Relaxed structures: CuPN2

In CuPN2, one Cu atom in 8 was replaced by Fe, Te or Pt. All runs used one cell of 32 atoms, in which the atoms and the lattice relaxed.

Fe substituting for Cu in CuPN2 (I-42d), 1 in 8, spin-polarized, relaxed in r2SCAN:
{"group": "I-4", "cell": {"a": 6.312, "c": 15.402}, "sites": [["Cu", "2a", 0, 0, 0], ["Cu", "2b", 0, 0, 0.5], ["Cu", "2c", 0, 0.5, 0.25], ["Cu", "8g", 0.2491, 0.7502, 0.6255], ["Fe", "2d", 0, 0.5, 0.75], ["N", "8g", 0.0417, 0.2081, 0.1874], ["N", "8g", 0.042, 0.2078, 0.6875], ["N", "8g", 0.0421, 0.7083, 0.9379], ["N", "8g", 0.0421, 0.708, 0.4375], ["P", "4e", 0, 0, 0.2498], ["P", "4f", 0, 0.5, 0.0001], ["P", "8g", 0.2495, 0.7498, 0.8751]]}

Fe substituting for Cu in CuPN2 (I-42d), 1 in 8, spin-polarized, relaxed in PBEsol:
{"group": "I-4", "cell": {"a": 6.24, "c": 15.567}, "sites": [["Cu", "2a", 0, 0, 0], ["Cu", "2b", 0, 0, 0.5], ["Cu", "2c", 0, 0.5, 0.25], ["Cu", "8g", 0.2477, 0.7497, 0.6263], ["Fe", "2d", 0, 0.5, 0.75], ["N", "8g", 0.0381, 0.2117, 0.1871], ["N", "8g", 0.0385, 0.7116, 0.9382], ["N", "8g", 0.0386, 0.7116, 0.4373], ["N", "8g", 0.0387, 0.2124, 0.688], ["P", "4e", 0, 0, 0.2495], ["P", "4f", 0, 0.5, 0.0005], ["P", "8g", 0.2487, 0.7494, 0.8751]]}

Te substituting for Cu in CuPN2 (I-42d), 1 in 8, spin-polarized, relaxed in r2SCAN:
32
Lattice="4.5277 -4.6132 -0.0016 -4.605 -4.69 -0.0365 -0.0686 -4.6842 -7.6678" pbc="T T T"
Cu -0.085 -9.351 -7.654
N 2.875 -8.28 -6.893
N 1.57 -10.419 -6.842
N -1.657 -8.153 -6.755
N 1.498 -5.811 -6.696
P 2.2 -9.358 -5.816
P -2.428 -9.257 -5.804
Cu -0.047 -6.977 -5.776
Te -0.588 -11.527 -5.501
N 1.043 -8.609 -4.87
N -3.568 -8.685 -4.808
N -1.201 -5.452 -4.795
N -1.329 -9.717 -4.688
P -0.072 -9.204 -3.807
Cu 2.12 -7.24 -3.761
Cu -2.363 -6.985 -3.826
P -0.052 -4.737 -3.802
N -3.926 -5.854 -2.928
N 0.729 -5.879 -2.891
N -0.786 -8.089 -2.836
N -0.713 -3.636 -2.742
P -0.042 -6.959 -1.901
Cu -2.394 -4.666 -1.934
Cu 2.217 -4.616 -1.891
P -0.019 -2.361 -1.945
N -1.202 -6.213 -1.005
N 3.371 -6.229 -1.037
N 1.137 -3.021 -0.973
N 1.076 -7.694 -0.941
P -2.333 -6.974 -0.071
P 2.25 -6.931 -0.053
Cu 0.027 -0.074 -0.038

Te substituting for Cu in CuPN2 (I-42d), 1 in 8, spin-polarized, relaxed in PBEsol (doubtful):
32
Lattice="4.5033 -4.568 -0.0179 -4.5373 -4.6019 -0.0404 -0.0357 -4.6333 -7.749" pbc="T T T"
Cu -0.025 -9.235 -7.755
N 2.92 -8.216 -6.98
N 1.583 -10.32 -6.916
N -1.543 -8.054 -6.833
N 1.473 -5.76 -6.769
P 2.231 -9.259 -5.882
P -2.347 -9.138 -5.874
Cu -0.022 -6.892 -5.844
Te -0.507 -11.343 -5.612
N -3.484 -8.505 -4.887
N 1.07 -8.481 -4.947
N -1.16 -5.422 -4.841
N -1.315 -9.606 -4.692
P -0.025 -9.079 -3.853
Cu -2.332 -6.916 -3.882
P -0.026 -4.665 -3.857
Cu 2.147 -7.152 -3.824
N -0.767 -7.969 -2.875
N -3.813 -5.751 -2.95
N 0.789 -5.783 -2.929
N -0.726 -3.562 -2.806
Cu -2.344 -4.593 -1.966
P 0.002 -2.325 -1.962
P -0.002 -6.854 -1.93
Cu 2.214 -4.547 -1.936
N 3.376 -6.118 -1.065
N 1.106 -7.625 -0.968
N -1.152 -6.086 -1.021
N 1.135 -3.026 -0.979
P -2.271 -6.864 -0.069
P -2.227 -2.282 -0.054
Cu 0.036 -0.064 -0.039

Te substituting for Cu in CuPN2 (I-42d), 1 in 8, spin-polarized, relaxed in HSE06:
32
Lattice="4.5541 -4.6299 0.0021 -4.6335 -4.7085 -0.0325 -0.0698 -4.6958 -7.6151" pbc="T T T"
Cu -0.091 -9.377 -7.607
N 1.588 -10.454 -6.777
N 2.868 -8.293 -6.833
N -1.692 -8.181 -6.704
N 1.533 -5.832 -6.645
P 2.209 -9.381 -5.765
P -2.443 -9.295 -5.76
Cu -0.058 -7.003 -5.728
Te -0.593 -11.581 -5.467
N -3.584 -8.728 -4.772
N 1.053 -8.653 -4.817
N -1.207 -5.438 -4.76
N -1.32 -9.766 -4.674
P -0.074 -9.252 -3.78
Cu -2.364 -7.003 -3.799
P -0.055 -4.74 -3.776
Cu 2.123 -7.239 -3.724
N -3.974 -5.884 -2.911
N 0.703 -5.893 -2.87
N -0.77 -8.129 -2.818
N -0.702 -3.638 -2.721
P -0.046 -6.987 -1.89
Cu -2.387 -4.684 -1.893
Cu 2.235 -4.64 -1.878
P -0.023 -2.366 -1.926
N -1.215 -6.26 -1
N 3.389 -6.267 -1.015
N 1.141 -3.011 -0.966
N 1.082 -7.704 -0.934
P -2.351 -7.001 -0.069
P 2.257 -6.956 -0.043
Cu 0.025 -0.06 -0.048

Pt substituting for Cu in CuPN2 (I-42d), 1 in 8, spin-polarized, relaxed in r2SCAN:
{"group": "I-4", "cell": {"a": 6.376, "c": 15.343}, "sites": [["Cu", "2a", 0, 0, 0], ["Cu", "2b", 0, 0, 0.5], ["Cu", "2c", 0, 0.5, 0.25], ["Cu", "8g", 0.2456, 0.2527, 0.8741], ["N", "8g", 0.0422, 0.7064, 0.4377], ["N", "8g", 0.0427, 0.2075, 0.1872], ["N", "8g", 0.0447, 0.708, 0.9388], ["N", "8g", 0.0459, 0.1975, 0.6856], ["P", "4e", 0, 0, 0.249], ["P", "4f", 0, 0.5, 0], ["P", "8g", 0.2482, 0.2506, 0.1241], ["Pt", "2d", 0, 0.5, 0.75]]}

Pt substituting for Cu in CuPN2 (I-42d), 1 in 8, spin-polarized, relaxed in PBEsol:
{"group": "I-4", "cell": {"a": 6.308, "c": 15.493}, "sites": [["Cu", "2a", 0, 0, 0], ["Cu", "2b", 0, 0, 0.5], ["Cu", "2c", 0, 0.5, 0.25], ["Cu", "8g", 0.2459, 0.2532, 0.8739], ["N", "8g", 0.0389, 0.7097, 0.4377], ["N", "8g", 0.0391, 0.2113, 0.1872], ["N", "8g", 0.041, 0.7114, 0.9388], ["N", "8g", 0.0419, 0.2002, 0.6853], ["P", "4e", 0, 0, 0.2488], ["P", "4f", 0, 0.5, 0.0001], ["P", "8g", 0.2482, 0.2503, 0.1242], ["Pt", "2d", 0, 0.5, 0.75]]}

Pt substituting for Cu in CuPN2 (I-42d), 1 in 8, spin-polarized, relaxed in HSE06:
{"group": "I-4", "cell": {"a": 6.407, "c": 15.234}, "sites": [["Cu", "2a", 0, 0, 0], ["Cu", "2b", 0, 0, 0.5], ["Cu", "2c", 0, 0.5, 0.25], ["Cu", "8g", 0.2467, 0.2508, 0.8752], ["N", "8g", 0.0446, 0.7047, 0.4376], ["N", "8g", 0.045, 0.2054, 0.1871], ["N", "8g", 0.0466, 0.7056, 0.9387], ["N", "8g", 0.0477, 0.1976, 0.6865], ["P", "4e", 0, 0, 0.2488], ["P", "4f", 0, 0.5, 0.0002], ["P", "8g", 0.2488, 0.2502, 0.1243], ["Pt", "2d", 0, 0.5, 0.75]]}
